HfTi2ZrS8 (P2/m)

HfTi2ZrS8 was derived from Hf3ZrS8 (P2/m; itself made from HfS2 by substitution) by replacing 66.7% of the Hf by Ti in an ordered pattern.

Method
We optimised the atoms and lattice with plane-wave PBE+D3(BJ) in GPAW, keeping the symmetry.

Computing times, on virtual CPUs of a shared server
Method | k-points | One run
PBE+D3(BJ) (GPAW) | 5×9×3 | 3.1 min on 6 CPUs
One run is the wall time to compute the 12-atom cell from scratch, at fixed geometry with those k-points, plus any analysis of its bands, orbitals and charges, which differs between methods.

The formation energy's elemental references include the S8 molecule.

Structure
The crystal is monoclinic, P2/m (No. 10), with a = 6.060 Å, b = 3.500 Å, c = 11.251 Å, β = 90.2°. Its sites are S 2m (0.347, 0, 0.6267), 2n (0.845, 1/2, 0.1264), 2m (0.323, 0, 0.1293), 2n (0.179, 1/2, 0.3700); Zr 1c (0, 0, 1/2); Ti 1a (0, 0, 0), 1h (1/2, 1/2, 1/2); Hf 1e (1/2, 1/2, 0). Hf has 6 S at 2.52 Å; Zr has 6 S at 2.53 Å; Ti has 6 S at 2.43 to 2.45 Å.

Properties
Property | PBE+D3(BJ)
Band gap (eV) | 0.08
Formation energy (eV/atom) | −1.541
Volume per atom (Å³) | 19.89

The PBE+D3(BJ) gap is so narrow that the bands may be crossed or inverted.

Stability
Its PBE+D3(BJ) energy of mixing from Hf3ZrS8 and Ti3ZrS8 in the P2/m structure is +9 meV/atom.